Relaxed structures: Mg7Pt2Au2

The amount of Li in Mg7Pt2Au2 was varied, by putting it in place of one Mg atom (next to 1 Au, 8 Mg and 3 Pt) in cells of 55, 33 and 22 atoms. In each cell the atoms and the lattice relaxed.

Mg7Pt2Au2 (Imm2), relaxed in PBEsol:
{"group": "Imm2", "cell": {"a": 4.313, "b": 12.457, "c": 7.361}, "sites": [["Au", "2a", 0, 0, 0.1836], ["Au", "2b", 0, 0.5, 0.3634], ["Mg", "2b", 0, 0.5, 0.9988], ["Mg", "4d", 0, 0.1407, 0.8405], ["Mg", "4d", 0, 0.1688, 0.4185], ["Mg", "4d", 0, 0.3582, 0.645], ["Pt", "4d", 0, 0.2929, 0.119]]}

Li substituting for Mg (next to 1 Au, 8 Mg and 3 Pt) in Mg7Pt2Au2 (Imm2), 2.86% Li, relaxed in r2SCAN:
55
Lattice="6.4987 6.1702 3.7101 6.4968 -6.1759 3.7234 8.6554 0.0091 -7.4192" pbc="T T T"
Mg 10.806 -1.73 -4.9
Mg 10.813 1.749 -4.891
Au 8.648 0.035 -4.7
Au 12.981 0.011 -4.744
Mg 12.971 -4.057 -4.314
Mg 12.989 4.047 -4.336
Pt 15.15 -3.602 -2.856
Pt 15.159 3.587 -2.866
Pt 10.823 -3.58 -2.826
Pt 10.828 3.592 -2.842
Mg 8.647 -1.715 -2.612
Mg 12.985 -1.714 -2.626
Mg 13 1.722 -2.617
Mg 8.601 1.746 -2.545
Au 10.811 0.007 -2.334
Au 15.157 -0.005 -2.263
Au 6.487 0.011 -2.223
Mg 12.986 -4.406 -1.16
Mg 12.993 4.443 -1.198
Mg 6.499 -2.168 -0.609
Mg 10.819 -2.072 -0.582
Mg 15.158 -2.139 -0.597
Li 6.499 2.125 -0.61
Mg 10.824 2.075 -0.603
Mg 15.174 2.126 -0.605
Mg 4.466 0.017 -0.013
Mg 8.527 0.022 0.008
Mg 13.034 0.003 -0.004
Mg 17.317 -0.004 0.025
Mg 21.61 -0.015 0.018
Pt 4.322 2.577 0.843
Pt 12.995 2.574 0.844
Pt 4.326 -2.569 0.863
Pt 8.659 -2.57 0.89
Pt 12.992 -2.54 0.898
Pt 8.672 2.59 0.855
Mg 10.843 4.435 1.079
Mg 10.878 -4.412 1.16
Mg 6.489 -1.744 2.525
Mg 10.825 -1.731 2.543
Mg 15.17 -1.731 2.533
Mg 6.497 1.734 2.478
Mg 10.821 1.738 2.525
Mg 15.168 1.751 2.543
Au 8.658 -0.003 2.693
Au 12.996 0.006 2.693
Au 17.337 0.028 2.735
Mg 8.667 -4.116 3.115
Mg 8.67 4.097 3.092
Mg 12.999 -1.792 4.738
Mg 8.657 -1.745 4.79
Mg 8.663 1.725 4.783
Mg 12.988 1.706 4.831
Au 10.83 -0.021 5.13
Au 15.168 -0.006 5.071

Li substituting for Mg (next to 1 Au, 8 Mg and 3 Pt) in Mg7Pt2Au2 (Imm2), 2.86% Li, relaxed in PBEsol:
55
Lattice="6.5032 6.1427 3.6884 6.5014 -6.1477 3.7003 8.6639 0.0081 -7.3787" pbc="T T T"
Mg 10.815 -1.719 -4.87
Mg 10.824 1.737 -4.86
Au 8.657 0.035 -4.682
Au 12.99 0.008 -4.73
Mg 12.982 -4.068 -4.28
Mg 13.001 4.056 -4.303
Pt 10.833 -3.569 -2.786
Pt 15.161 -3.595 -2.814
Pt 10.839 3.58 -2.803
Pt 15.171 3.575 -2.828
Mg 8.655 -1.72 -2.605
Mg 12.995 -1.72 -2.62
Mg 13.01 1.726 -2.612
Mg 8.613 1.75 -2.535
Au 10.819 0.007 -2.38
Au 6.493 0.014 -2.273
Au 15.169 -0.004 -2.321
Mg 13.005 4.429 -1.185
Mg 12.997 -4.389 -1.143
Mg 6.506 -2.131 -0.595
Mg 15.171 -2.099 -0.584
Mg 10.826 -2.033 -0.565
Mg 10.834 2.036 -0.588
Li 6.505 2.091 -0.599
Mg 15.187 2.086 -0.592
Mg 4.479 0.019 -0.028
Mg 8.525 0.025 -0.006
Mg 13.043 0 -0.02
Mg 17.331 -0.004 0.016
Mg 21.623 -0.018 0.005
Pt 8.664 -2.551 0.912
Pt 4.33 -2.55 0.881
Pt 13.003 -2.524 0.922
Pt 4.325 2.558 0.859
Pt 8.68 2.573 0.872
Pt 13.007 2.552 0.862
Mg 6.508 4.35 0.996
Mg 10.853 4.402 1.068
Mg 10.883 -4.379 1.152
Mg 6.493 -1.735 2.52
Mg 10.833 -1.718 2.534
Mg 15.186 -1.719 2.52
Mg 6.502 1.721 2.463
Mg 10.829 1.726 2.516
Mg 15.18 1.743 2.533
Au 8.664 -0.005 2.667
Au 13.008 0.009 2.664
Au 17.349 0.031 2.712
Mg 8.67 -4.13 3.109
Mg 8.677 4.11 3.085
Mg 8.67 1.729 4.749
Mg 8.663 -1.749 4.757
Mg 12.998 1.709 4.795
Au 10.838 -0.02 5.037
Au 15.179 -0.006 4.979

Li substituting for Mg (next to 1 Au, 8 Mg and 3 Pt) in Mg7Pt2Au2 (Imm2), 4.76% Li, relaxed in r2SCAN:
33
Lattice="0 0.0191 -7.3467 6.4161 -6.2768 -3.6573 -6.4161 -6.2768 -3.6573" pbc="T T T"
Au 0 -12.519 -12.174
Mg 0 -8.33 -11.574
Mg -2.182 -6.253 -10.921
Mg 2.182 -6.253 -10.921
Pt -2.158 -8.888 -10.197
Pt 2.158 -8.888 -10.197
Mg 0 -10.792 -10.087
Mg 0 -8.09 -8.482
Mg -4.176 -7.965 -8.53
Mg 4.176 -7.965 -8.53
Mg -4.182 -4.51 -8.522
Mg 4.182 -4.51 -8.522
Mg 0 -4.417 -8.526
Au -2.057 -6.226 -8.207
Au 2.057 -6.226 -8.207
Mg -2.067 -10.384 -7.954
Mg 2.067 -10.384 -7.954
Mg -2.049 -2.184 -7.977
Mg 2.049 -2.184 -7.977
Pt 0 -9.982 -6.371
Pt 0 -2.535 -6.33
Mg -2.142 -8.069 -6.182
Mg 2.142 -8.069 -6.182
Mg -2.067 -4.45 -6.092
Mg 2.067 -4.45 -6.092
Au -4.292 -6.288 -5.917
Au 0 -6.278 -5.932
Au 4.292 -6.288 -5.917
Li 0 -4.299 -4.198
Pt -2.145 -3.639 -2.907
Pt 2.145 -3.639 -2.907
Mg 0 -1.84 -2.894
Mg 0 -0.02 -0.177

Li substituting for Mg (next to 1 Au, 8 Mg and 3 Pt) in Mg7Pt2Au2 (Imm2), 4.76% Li, relaxed in PBEsol:
33
Lattice="0 0.0155 -7.2153 6.4457 -6.291 -3.595 -6.4457 -6.291 -3.595" pbc="T T T"
Au 0 -12.548 -12
Mg 0 -8.124 -11.304
Mg -2.397 -6.275 -10.701
Mg 2.397 -6.275 -10.701
Pt -2.178 -8.894 -10.066
Pt 2.178 -8.894 -10.066
Mg 0 -10.722 -10.046
Mg -4.153 -7.946 -8.396
Mg 4.153 -7.946 -8.396
Mg -4.161 -4.552 -8.381
Mg 4.161 -4.552 -8.381
Mg 0 -4.445 -8.36
Mg 0 -8.106 -8.296
Au -2.06 -6.237 -8.02
Au 2.06 -6.237 -8.02
Mg -1.985 -2.223 -7.851
Mg 1.985 -2.223 -7.851
Mg -1.996 -10.381 -7.828
Mg 1.996 -10.381 -7.828
Pt 0 -9.988 -6.13
Pt 0 -2.562 -6.105
Mg -2.167 -8.105 -6.001
Mg 2.167 -8.105 -6.001
Au 0 -6.278 -5.97
Au -4.355 -6.299 -5.866
Au 4.355 -6.299 -5.866
Mg -2.081 -4.438 -5.896
Mg 2.081 -4.438 -5.896
Li 0 -4.554 -4.036
Mg 0 -1.953 -2.985
Pt -2.167 -3.669 -2.912
Pt 2.167 -3.669 -2.912
Mg 0 -0.026 -0.239

Li substituting for Mg (next to 1 Au, 8 Mg and 3 Pt) in Mg7Pt2Au2 (Imm2), 7.14% Li, relaxed in r2SCAN:
22
Lattice="2.152 6.1946 3.6668 -2.1561 6.2216 -3.7104 -4.2854 -0.0243 7.364" pbc="T T T"
Au -2.149 6.252 -1.008
Pt -0.006 2.587 0.847
Pt 0 9.82 0.858
Mg -2.148 4.436 1.033
Mg -2.21 7.992 1.115
Au -0.001 6.199 1.291
Au -4.297 6.18 1.43
Mg -2.142 1.758 2.508
Mg -2.14 10.686 2.471
Mg -4.304 3.993 3.04
Li -4.306 8.333 3.031
Mg 0.019 4.134 3.071
Mg 0.014 8.231 3.06
Mg -2.309 6.212 3.638
Mg -6.289 6.197 3.661
Pt -2.145 3.654 4.538
Pt -2.142 8.777 4.463
Mg -4.292 7.955 6.138
Mg -4.296 4.436 6.162
Au -2.138 6.209 6.326
Mg -2.135 4.378 8.342
Mg -2.075 7.913 8.491

Li substituting for Mg (next to 1 Au, 8 Mg and 3 Pt) in Mg7Pt2Au2 (Imm2), 7.14% Li, relaxed in PBEsol:
22
Lattice="2.1635 6.147 3.6439 -2.1701 6.1686 -3.677 -4.3066 -0.0173 7.3053" pbc="T T T"
Au -2.164 6.209 -0.97
Pt -0.003 2.565 0.869
Pt 0.001 9.733 0.898
Mg -2.16 4.364 1.022
Mg -2.219 7.965 1.132
Au -0.013 6.156 1.181
Au -4.311 6.131 1.368
Mg -2.149 1.738 2.512
Mg -2.154 10.631 2.462
Mg -4.335 3.946 3.015
Li -4.339 8.272 3.008
Mg 0.029 4.17 3.067
Mg 0.021 8.079 3.075
Mg -2.393 6.16 3.596
Mg -6.247 6.145 3.66
Pt -2.159 8.697 4.423
Pt -2.158 3.64 4.517
Mg -4.318 4.41 6.109
Mg -4.32 7.902 6.087
Au -2.15 6.182 6.268
Mg -2.146 4.35 8.269
Mg -2.09 7.852 8.453
